Computed properties of TaCoAl (P-62m)

TaCoAl was derived from TiCoAl (P-62m) by replacing Ti by Ta.

VASP relaxed the cell in PBEsol, with PBE PAW potentials (Al, Co, Ta_pv), a 500 eV cutoff, Gaussian smearing of 0.1 eV. A copy was also relaxed with the machine-learned potential SevenNet-l3i5 and r2SCAN (GPAW).

Computing times, on virtual CPUs of a shared Intel Xeon server
Method | k-points | One run
PBEsol (VASP) | 5×5×10 | not given
rMS-RPBEl (VASP) | 5×5×10 | not given
r2SCAN (GPAW) | 5×5×10 | 2.4 min on 8 CPUs
RPA@PBEsol (VASP) | n/a | not given
SevenNet-l3i5 | n/a | 1 s on 1 CPU
PBEsol+DMFT (w2dynamics) | 14×8×8 | not given
One run is the wall time to compute the 9-atom cell from scratch, at fixed geometry with those k-points, plus any analysis of its bands, orbitals and charges, which differs between methods. The RPA's time for a cell covers about twenty starts of its program, on the primitive cell and several k-meshes, which count as one run. DMFT's k-points and times are for primitive cells, which can have fewer atoms, and one run covers its bands and all the iterations of its loop.

A machine-learned potential finds that this structure, once disturbed, distorts and gains at least 13 meV per atom. The properties listed below are for a state with no moment on Co. The density of states is a broadened average over interpolated bands, and can be 20% or more from the value at the Fermi level itself.

The crystal is hexagonal (P-62m). Its primitive cell in POSCAR format:
TaCoAl
1.0
6.6709 0 0
-3.3354 5.7772 0
0 0 3.2437
Al Ta Co
3 3 3
Direct
0.7418 0 0.5
0.2582 0.2582 0.5
0 0.7418 0.5
0.3996 0 0
0.6004 0.6004 0
0 0.3996 0
0 0 0
0.3333 0.6667 0.5
0.6667 0.3333 0.5

Property | Method and value
Formation energy (eV/atom) | PBEsol gives −0.382, SevenNet-l3i5 gives −0.467, r2SCAN gives −0.326
Volume per atom (Å³) | PBEsol gives 13.89, SevenNet-l3i5 gives 14.22, r2SCAN gives 14.08
Bulk modulus (GPa) | SevenNet-l3i5 gives 218
Density of states at E_F (states/eV per atom) | PBEsol gives 0.52, r2SCAN gives 0.43

It has no band gap in PBEsol, and the states at the Fermi level are mainly Co d and Ta d. The force field EAM has no result, as it relaxes the crystal to another structure. Dynamical mean-field theory (PBEsol+DMFT in w2dynamics; U = 7.3 eV and J = 0.88 eV on Co d) describes the paramagnet at 600 K. Such results depend on U and J. The paramagnet is a Fermi liquid. It has a mass enhancement of 1.3 and no large unscreened d moment.

At 0 K, SevenNet-l3i5 finds it unstable, with imaginary vibration in a supercell of 18 atoms (down to 95i cm⁻¹). The RPA's numerical error is about 5 meV per atom in a crystal with a clear gap and 15 in one without (40 in a magnetic metal), or at times three times that, so it doesn't resolve smaller differences. Its formation energies count from magnetic elements whose own energies can be 0.1 to 0.2 eV per atom off. In RPA@PBEsol (VASP), at the PBEsol geometry and so with some strain energy, this crystal's formation energy from the elements is −0.311 eV/atom.